Orthorhombic ScNbS4 from first principles

This crystal was derived from InVS4 (Cmmm; itself made from SnO2 by substitution) by replacing V by Nb, then replacing In by Sc.

Method
We optimised the atoms and lattice with plane-wave PBE in GPAW, keeping the symmetry. For comparison we relaxed it with the machine-learned potential MACE-MPA-0.

Computing times, on virtual CPUs of a shared server
Method | k-points | One run
PBE (GPAW) | 6×6×11 | 6 min on 2 CPUs
r2SCAN (VASP) | 6×6×11 | not given
MACE-MPA-0 | n/a | under 1 s on 1 CPU
One run is the wall time to compute the 6-atom cell from scratch, at fixed geometry with those k-points, plus any analysis of its bands, orbitals and charges, which differs between methods.

A machine-learned potential finds that this structure, once disturbed, distorts and gains at least 18 meV per atom. The density of states is a broadened average over interpolated bands, and can be 20% or more from the value at the Fermi level itself. The formation energy's elemental references include the S8 molecule.

Properties
Property | PBE | MACE-MPA-0
Formation energy (eV/atom) | −1.183 | −1.137
Volume per atom (Å³) | 21.87 | 21.64
Density of states at E_F (states/eV per atom) | 0.18 | n/a

It has no band gap in PBE, and the states at the Fermi level are mainly S p and Nb d.

Stability
At 0 K, MACE-MPA-0 finds it unstable, with imaginary vibration at the zone centre (down to 94i cm⁻¹).

Structure
The crystal is orthorhombic (Cmmm). Its primitive cell in extended XYZ format, in Å:
6
Lattice="4.2326 -4.3622 0 4.2326 4.3622 0 0 0 3.5534" pbc="T T T"
S 1.763 0 1.777
S 6.702 0 1.777
S 4.233 -1.683 0
S 4.233 1.683 0
Nb 4.233 0 1.777
Sc 0 0 0